Computed properties of Pb3ZrTi2O9 (P4/mmm)

The starting structure is that of PbTiO3 (Pm-3m), with 1/3 of the Ti replaced by Zr in one ordered arrangement.

Method
The geometry is from PBEsol (Quantum ESPRESSO, 80 Ry cutoff) under symmetry constraints. Single-point runs followed with the hybrid PBEsol0 (our DFT code). Values from PBE+U (our DFT code; an effective U of 4 eV on Ti d (orthogonalised atomic orbitals)) follow a separate relaxation.

Computing times, on virtual CPUs of a shared Intel Xeon (Granite Rapids) server
Method | k-points | One run
PBEsol (Quantum ESPRESSO) | 6×6×2 | not given
PBE+U (our DFT code) | 6×6×2 | 38 s on 1 CPU
LAK (VASP) | 6×6×2 | not given
PBEsol0 (our DFT code) | 4×4×1 | 2.2 min on 1 CPU
One run is the wall time to compute the 15-atom cell from scratch, at fixed geometry with those k-points, plus any analysis of its bands, orbitals and charges, which differs between methods.

A machine-learned potential finds that this structure, once disturbed, distorts and gains at least 45 meV per atom. Spin-orbit coupling is left out of the properties listed below, though the crystal holds Pb.

Properties
Property | Method and value
Band gap (eV) | PBEsol gives 1.64, PBEsol0 gives 3.56, PBE+U gives 2.21
Formation energy (eV/atom) | PBEsol gives −2.396
Volume per atom (Å³) | PBEsol gives 12.79, PBE+U gives 13.32
Harmonic-mean electron mass (m_e) | PBE+U gives 0.983
Highest TO phonon at Γ (cm⁻¹) | PBE+U gives 706

In PBEsol the gap is direct; the valence edge is mainly O p and Pb s; the conduction edge is mainly Ti d. Local-orbital PBE in the program CP2K disagrees on the harmonic-mean electron mass, giving 0.714 m_e.

Stability
At 0 K, PBE+U finds it unstable, with imaginary vibration at the zone centre (down to 166i cm⁻¹).

Structure
The crystal is tetragonal, P4/mmm (No. 123), with a = 4.013 Å, c = 11.914 Å. Its sites are O 4i (0, 1/2, 0.1623), 1c (1/2, 1/2, 0), 2e (0, 1/2, 1/2), 2h (1/2, 1/2, 0.3220); Ti 2h (1/2, 1/2, 0.1625); Zr 1d (1/2, 1/2, 1/2); Pb 1a (0, 0, 0), 2g (0, 0, 0.3207). Zr has 6 O at 2.01 to 2.12 Å; Ti has 6 O at 1.90 to 2.01 Å.